Relaxed structures: Al4P2AsSb

Films of Al4P2AsSb with (11-20) faces were cut to different thicknesses. Each has the bulk's composition, and bare surfaces. Indices refer to the conventional cell of the ordered crystal (P3m1). The in-plane lattice was held at the bulk's, and all atoms relaxed.

Al4P2AsSb (P3m1), relaxed in r2SCAN+rVV10:
{"group": "P3m1", "cell": {"a": 4.008, "c": 13.239}, "sites": [["Al", "1a", 0, 0, 0.2535], ["Al", "1a", 0, 0, 0.7362], ["Al", "1c", "2/3", "1/3", 0.0191], ["Al", "1c", "2/3", "1/3", 0.4889], ["As", "1a", 0, 0, 0.551], ["P", "1a", 0, 0, 0.0734], ["P", "1c", "2/3", "1/3", 0.309], ["Sb", "1c", "2/3", "1/3", 0.8189]]}

The (11-20) surface of Al4P2AsSb (P3m1), 4.0 Å film, relaxed in HSE06:
16
Lattice="13.247 0 0 0 6.9573 0 0 0 15.0053" pbc="T T F"
Sb 2.353 1.193 5.988
As 5.738 5.822 6.3
P 8.991 1.028 6.486
P 12.219 5.882 6.494
Al 0.003 0.888 7.135
Al 6.816 0.803 7.224
Al 3.513 6.133 7.187
Al 10.043 6.081 7.228
Al 10.043 2.602 7.778
Al 3.513 2.654 7.818
Al 6.816 4.281 7.781
Al 0.003 4.366 7.87
P 12.219 2.403 8.511
P 8.991 4.507 8.519
As 5.738 2.344 8.706
Sb 2.353 4.672 9.017

The (11-20) surface of Al4P2AsSb (P3m1), 4.0 Å film, relaxed in PBEsol:
16
Lattice="13.2284 0 0 0 6.9453 0 0 0 15.0053" pbc="T T F"
Sb 2.347 1.184 5.976
As 5.727 5.817 6.282
P 8.977 1.025 6.463
P 12.201 5.873 6.47
Al 0.006 0.885 7.15
Al 6.807 0.802 7.236
Al 3.511 6.126 7.206
Al 10.03 6.069 7.235
Al 10.03 2.597 7.77
Al 3.511 2.653 7.799
Al 6.807 4.275 7.77
Al 0.006 4.358 7.856
P 12.201 2.401 8.536
P 8.977 4.498 8.542
As 5.727 2.345 8.723
Sb 2.347 4.656 9.03

The (11-20) surface of Al4P2AsSb (P3m1), 4.0 Å film, relaxed in r2SCAN:
16
Lattice="13.271 0 0 0 6.9603 0 0 0 15.0053" pbc="T T F"
Sb 2.357 1.195 5.99
As 5.747 5.827 6.314
P 9.007 1.026 6.497
P 12.241 5.885 6.503
Al 0.004 0.889 7.131
Al 6.828 0.804 7.222
Al 3.519 6.134 7.184
Al 10.063 6.081 7.226
Al 10.063 2.601 7.779
Al 3.519 2.654 7.822
Al 6.828 4.284 7.783
Al 0.004 4.369 7.874
P 12.241 2.405 8.502
P 9.007 4.506 8.509
As 5.747 2.347 8.691
Sb 2.357 4.675 9.015

The (11-20) surface of Al4P2AsSb (P3m1), 4.0 Å film, relaxed in r2SCAN+rVV10:
16
Lattice="13.2381 0 0 0 6.9419 0 0 0 15.0053" pbc="T T F"
Sb 2.352 1.201 5.986
As 5.733 5.805 6.306
P 8.985 1.028 6.487
P 12.213 5.863 6.492
Al 0.004 0.885 7.13
Al 6.81 0.8 7.218
Al 3.509 6.12 7.179
Al 10.038 6.066 7.222
Al 3.509 2.649 7.826
Al 10.038 2.595 7.783
Al 6.81 4.271 7.787
Al 0.004 4.356 7.875
P 12.213 2.392 8.513
P 8.985 4.499 8.519
As 5.733 2.334 8.699
Sb 2.352 4.672 9.02

The (11-20) surface of Al4P2AsSb (P3m1), 6.0 Å film, relaxed in HSE06:
24
Lattice="13.247 0 0 0 6.9573 0 0 0 17.0106" pbc="T T F"
Sb 2.393 1.403 6.038
As 5.908 5.675 6.295
P 9.109 1.233 6.449
P 12.234 5.697 6.446
Al 3.592 6.172 6.761
Al 6.898 0.806 6.921
Al 13.22 0.788 6.91
Al 10.038 6.138 6.966
Al 3.278 2.132 8.505
Al 9.801 2.238 8.505
As 5.792 2.342 8.505
P 12.245 2.299 8.505
Sb 2.352 4.63 8.505
P 9.043 4.6 8.505
Al 6.602 4.744 8.505
Al 12.875 4.679 8.505
Al 10.038 6.138 10.045
Al 6.898 0.806 10.09
Al 13.22 0.788 10.101
Al 3.592 6.172 10.249
P 9.109 1.233 10.561
P 12.234 5.697 10.564
As 5.908 5.675 10.715
Sb 2.393 1.403 10.973

The (11-20) surface of Al4P2AsSb (P3m1), 6.0 Å film, relaxed in PBEsol:
24
Lattice="13.2284 0 0 0 6.9453 0 0 0 17.0106" pbc="T T F"
Sb 2.389 1.409 6.034
As 5.901 5.662 6.285
P 9.102 1.242 6.433
P 12.22 5.676 6.429
Al 3.59 6.173 6.792
Al 6.894 0.798 6.944
Al 13.209 0.774 6.929
Al 10.028 6.138 6.982
Al 3.275 2.094 8.505
Al 9.778 2.221 8.505
P 12.22 2.298 8.505
As 5.779 2.355 8.505
Sb 2.335 4.602 8.505
P 9.025 4.585 8.505
Al 12.837 4.679 8.505
Al 6.588 4.763 8.505
Al 10.028 6.138 10.029
Al 6.894 0.798 10.067
Al 13.209 0.774 10.081
Al 3.59 6.173 10.219
P 9.102 1.242 10.577
P 12.22 5.676 10.581
As 5.901 5.662 10.726
Sb 2.389 1.409 10.977

The (11-20) surface of Al4P2AsSb (P3m1), 6.0 Å film, relaxed in r2SCAN:
24
Lattice="13.271 0 0 0 6.9603 0 0 0 17.0106" pbc="T T F"
Sb 2.398 1.399 6.038
As 5.916 5.684 6.302
P 9.123 1.229 6.453
P 12.255 5.706 6.45
Al 3.597 6.165 6.752
Al 6.909 0.81 6.917
Al 13.242 0.796 6.905
Al 10.055 6.138 6.962
Al 3.294 2.132 8.505
Al 9.822 2.242 8.505
As 5.805 2.343 8.505
P 12.267 2.304 8.505
Sb 2.359 4.627 8.505
P 9.058 4.601 8.505
Al 6.617 4.743 8.505
Al 12.905 4.681 8.505
Al 10.055 6.138 10.048
Al 6.909 0.81 10.093
Al 13.242 0.796 10.106
Al 3.597 6.165 10.258
P 9.123 1.229 10.558
P 12.255 5.706 10.56
As 5.916 5.684 10.708
Sb 2.398 1.399 10.973

The (11-20) surface of Al4P2AsSb (P3m1), 6.0 Å film, relaxed in r2SCAN+rVV10:
24
Lattice="13.2381 0 0 0 6.9419 0 0 0 17.0106" pbc="T T F"
Sb 2.394 1.405 6.037
As 5.903 5.662 6.3
P 9.102 1.232 6.45
P 12.228 5.683 6.447
Al 3.587 6.149 6.749
Al 6.89 0.809 6.915
Al 13.209 0.793 6.902
Al 10.03 6.121 6.959
Al 3.283 2.125 8.505
Al 9.796 2.236 8.505
As 5.788 2.336 8.505
P 12.237 2.295 8.505
Sb 2.351 4.618 8.505
P 9.034 4.59 8.505
Al 6.597 4.73 8.505
Al 12.872 4.667 8.505
Al 6.89 0.809 10.096
Al 13.209 0.793 10.108
Al 10.03 6.121 10.051
Al 3.587 6.149 10.262
P 9.102 1.232 10.561
P 12.228 5.683 10.564
As 5.903 5.662 10.71
Sb 2.394 1.405 10.974

The (11-20) surface of Al4P2AsSb (P3m1), 8.0 Å film, relaxed in HSE06:
32
Lattice="13.247 0 0 0 6.9573 0 0 0 19.0159" pbc="T T F"
Sb 2.379 1.35 5.886
As 5.9 5.71 6.291
P 9.132 1.192 6.483
P 12.265 5.744 6.525
Al 3.598 6.218 6.828
Al 0.041 0.806 7.024
Al 6.944 0.775 7.028
Al 10.093 6.16 7.135
Al 3.352 2.207 8.234
Al 6.63 4.688 8.409
As 5.825 2.332 8.509
Al 9.819 2.279 8.451
P 12.24 2.319 8.522
Sb 2.388 4.633 8.531
Al 12.943 4.645 8.481
P 9.05 4.601 8.558
P 9.05 1.122 10.458
Sb 2.388 1.154 10.485
Al 12.943 1.166 10.534
As 5.825 5.811 10.507
P 12.24 5.797 10.494
Al 6.63 1.209 10.607
Al 9.819 5.758 10.565
Al 3.352 5.686 10.782
Al 10.093 2.681 11.88
Al 0.041 4.284 11.991
Al 6.944 4.253 11.988
Al 3.598 2.739 12.188
P 12.265 2.265 12.491
P 9.132 4.671 12.533
As 5.9 2.231 12.724
Sb 2.379 4.828 13.13

The (11-20) surface of Al4P2AsSb (P3m1), 8.0 Å film, relaxed in PBEsol:
32
Lattice="13.2284 0 0 0 6.9453 0 0 0 19.0159" pbc="T T F"
Sb 2.375 1.348 5.868
As 5.885 5.698 6.288
P 9.124 1.195 6.471
P 12.259 5.729 6.52
Al 3.594 6.228 6.874
Al 0.064 0.794 7.059
Al 6.944 0.759 7.06
Al 10.093 6.163 7.168
Al 3.346 2.187 8.218
Al 6.613 4.694 8.412
As 5.813 2.339 8.511
Al 9.796 2.268 8.452
P 12.213 2.32 8.521
Sb 2.377 4.612 8.55
Al 12.914 4.641 8.492
P 9.031 4.587 8.562
Sb 2.377 1.139 10.466
P 9.031 1.115 10.454
Al 12.914 1.169 10.524
As 5.813 5.812 10.505
P 12.213 5.793 10.495
Al 6.613 1.221 10.604
Al 9.796 5.741 10.564
Al 3.346 5.66 10.798
Al 10.093 2.69 11.848
Al 6.944 4.232 11.956
Al 0.064 4.266 11.957
Al 3.594 2.755 12.142
P 12.259 2.257 12.496
P 9.124 4.667 12.545
As 5.885 2.225 12.728
Sb 2.375 4.821 13.147

The (11-20) surface of Al4P2AsSb (P3m1), 8.0 Å film, relaxed in r2SCAN:
32
Lattice="13.271 0 0 0 6.9603 0 0 0 19.0159" pbc="T T F"
Sb 2.383 1.353 5.888
As 5.909 5.717 6.303
P 9.144 1.19 6.489
P 12.284 5.75 6.53
Al 3.602 6.214 6.811
Al 0.034 0.813 7.011
Al 6.952 0.782 7.018
Al 10.106 6.156 7.124
Al 3.365 2.205 8.24
Al 6.645 4.687 8.412
As 5.838 2.334 8.505
Al 9.842 2.281 8.452
P 12.264 2.32 8.519
Sb 2.395 4.634 8.52
Al 12.973 4.645 8.481
P 9.067 4.602 8.553
P 9.067 1.122 10.463
Sb 2.395 1.153 10.496
Al 12.973 1.165 10.534
As 5.838 5.814 10.511
P 12.264 5.8 10.497
Al 6.645 1.207 10.603
Al 9.842 5.761 10.563
Al 3.365 5.685 10.776
Al 10.106 2.676 11.892
Al 0.034 4.293 12.005
Al 6.952 4.263 11.998
Al 3.602 2.734 12.205
P 12.284 2.27 12.486
P 9.144 4.67 12.527
As 5.909 2.236 12.713
Sb 2.383 4.833 13.128

The (11-20) surface of Al4P2AsSb (P3m1), 8.0 Å film, relaxed in r2SCAN+rVV10:
32
Lattice="13.2381 0 0 0 6.9419 0 0 0 19.0159" pbc="T T F"
Sb 2.38 1.357 5.886
As 5.895 5.695 6.301
P 9.124 1.194 6.484
P 12.257 5.728 6.525
Al 3.591 6.198 6.812
Al 0.037 0.809 7.011
Al 6.934 0.78 7.017
Al 10.082 6.14 7.122
Al 3.356 2.199 8.239
Al 6.626 4.675 8.413
As 5.822 2.326 8.508
Al 9.816 2.276 8.452
P 12.234 2.311 8.521
Sb 2.388 4.623 8.525
Al 12.939 4.632 8.482
P 9.043 4.592 8.556
P 9.043 1.121 10.46
Sb 2.388 1.152 10.491
Al 12.939 1.161 10.534
As 5.822 5.797 10.508
P 12.234 5.782 10.495
Al 6.626 1.204 10.603
Al 9.816 5.747 10.564
Al 3.356 5.67 10.777
Al 10.082 2.669 11.894
Al 0.037 4.28 12.005
Al 6.934 4.251 11.999
Al 3.591 2.727 12.204
P 12.257 2.257 12.491
P 9.124 4.665 12.532
As 5.895 2.224 12.715
Sb 2.38 4.828 13.13

The (11-20) surface of Al4P2AsSb (P3m1), 10.0 Å film, relaxed in HSE06:
40
Lattice="13.247 0 0 0 6.9573 0 0 0 21.0213" pbc="T T F"
Sb 2.382 1.379 5.896
As 5.94 5.707 6.289
P 9.158 1.209 6.531
P 12.274 5.74 6.545
Al 3.62 6.219 6.728
Al 0.056 0.798 7.039
Al 6.964 0.779 7.021
Al 10.109 6.166 7.146
Al 3.354 2.207 8.26
Sb 2.384 4.629 8.371
Al 6.657 4.69 8.422
As 5.828 2.346 8.48
Al 9.846 2.278 8.516
P 12.26 2.324 8.548
Al 12.95 4.651 8.513
P 9.064 4.589 8.554
Al 12.955 1.134 10.511
Sb 2.392 1.175 10.511
Al 6.666 1.185 10.511
P 9.079 1.154 10.511
Al 3.427 5.737 10.511
As 5.889 5.79 10.511
Al 9.806 5.777 10.511
P 12.22 5.776 10.511
As 5.828 2.346 12.541
Al 9.846 2.278 12.506
P 12.26 2.324 12.473
P 9.064 4.589 12.468
Al 12.95 4.651 12.508
Sb 2.384 4.629 12.65
Al 6.657 4.69 12.599
Al 3.354 2.207 12.761
Al 10.109 6.166 13.875
Al 0.056 0.798 13.982
Al 6.964 0.779 14.001
Al 3.62 6.219 14.294
P 9.158 1.209 14.49
P 12.274 5.74 14.476
As 5.94 5.707 14.733
Sb 2.382 1.379 15.125

The (11-20) surface of Al4P2AsSb (P3m1), 10.0 Å film, relaxed in PBEsol:
40
Lattice="13.2284 0 0 0 6.9453 0 0 0 21.0213" pbc="T T F"
Sb 2.38 1.388 5.892
As 5.931 5.692 6.284
P 9.15 1.214 6.523
P 12.269 5.724 6.54
Al 3.62 6.23 6.763
Al 0.082 0.782 7.077
Al 6.964 0.761 7.056
Al 10.11 6.17 7.178
Al 3.346 2.186 8.262
Sb 2.372 4.612 8.373
Al 6.644 4.693 8.423
Al 9.826 2.268 8.519
P 12.238 2.323 8.549
As 5.815 2.351 8.483
Al 12.923 4.647 8.522
P 9.047 4.574 8.554
P 9.062 1.148 10.511
Al 12.921 1.134 10.511
Sb 2.375 1.166 10.511
Al 6.653 1.192 10.511
Al 3.423 5.718 10.511
As 5.882 5.787 10.511
Al 9.778 5.762 10.511
P 12.19 5.77 10.511
Al 9.826 2.268 12.503
P 12.238 2.323 12.472
As 5.815 2.351 12.538
P 9.047 4.574 12.467
Al 12.923 4.647 12.5
Sb 2.372 4.612 12.648
Al 6.644 4.693 12.598
Al 3.346 2.186 12.759
Al 10.11 6.17 13.844
Al 0.082 0.782 13.944
Al 6.964 0.761 13.965
Al 3.62 6.23 14.258
P 9.15 1.214 14.498
P 12.269 5.724 14.482
As 5.931 5.692 14.737
Sb 2.38 1.388 15.13

The (11-20) surface of Al4P2AsSb (P3m1), 10.0 Å film, relaxed in r2SCAN:
40
Lattice="13.271 0 0 0 6.9603 0 0 0 21.0213" pbc="T T F"
Sb 2.386 1.378 5.895
As 5.947 5.715 6.299
P 9.169 1.207 6.535
P 12.292 5.747 6.548
Al 3.623 6.215 6.716
Al 0.049 0.805 7.027
Al 6.972 0.785 7.013
Al 10.122 6.164 7.136
Al 3.368 2.207 8.259
Sb 2.39 4.628 8.368
Al 6.671 4.69 8.426
As 5.841 2.347 8.48
Al 9.866 2.28 8.515
P 12.282 2.325 8.546
Al 12.978 4.652 8.512
P 9.08 4.591 8.553
Al 12.986 1.134 10.511
Sb 2.4 1.175 10.511
Al 6.681 1.183 10.511
P 9.095 1.155 10.511
Al 3.437 5.737 10.511
As 5.899 5.792 10.511
Al 9.831 5.78 10.511
P 12.246 5.778 10.511
As 5.841 2.347 12.542
Al 9.866 2.28 12.506
P 12.282 2.325 12.475
P 9.08 4.591 12.468
Al 12.978 4.652 12.51
Al 6.671 4.69 12.595
Sb 2.39 4.628 12.653
Al 3.368 2.207 12.762
Al 10.122 6.164 13.885
Al 0.049 0.805 13.995
Al 6.972 0.785 14.008
Al 3.623 6.215 14.305
P 9.169 1.207 14.486
P 12.292 5.747 14.473
As 5.947 5.715 14.722
Sb 2.386 1.378 15.127

The (11-20) surface of Al4P2AsSb (P3m1), 10.0 Å film, relaxed in r2SCAN+rVV10:
40
Lattice="13.2381 0 0 0 6.9419 0 0 0 21.0213" pbc="T T F"
Sb 2.383 1.384 5.896
As 5.933 5.693 6.299
P 9.149 1.211 6.532
P 12.266 5.724 6.546
Al 3.613 6.199 6.717
Al 0.052 0.801 7.028
Al 6.954 0.783 7.013
Al 10.098 6.148 7.135
Al 3.358 2.2 8.263
Sb 2.382 4.618 8.373
Al 6.652 4.677 8.428
As 5.825 2.34 8.483
Al 9.84 2.275 8.517
P 12.252 2.317 8.549
Al 12.945 4.639 8.515
P 9.056 4.58 8.555
Al 12.953 1.13 10.511
Sb 2.392 1.174 10.511
Al 6.663 1.181 10.511
P 9.072 1.153 10.511
Al 3.43 5.722 10.511
As 5.884 5.776 10.511
Al 9.804 5.765 10.511
P 12.215 5.761 10.511
As 5.825 2.34 12.538
Al 9.84 2.275 12.504
P 12.252 2.317 12.472
P 9.056 4.58 12.466
Al 12.945 4.639 12.506
Sb 2.382 4.618 12.649
Al 6.652 4.677 12.593
Al 3.358 2.2 12.758
Al 10.098 6.148 13.886
Al 0.052 0.801 13.993
Al 6.954 0.783 14.008
Al 3.613 6.199 14.304
P 9.149 1.211 14.489
P 12.266 5.724 14.476
As 5.933 5.693 14.722
Sb 2.383 1.384 15.125
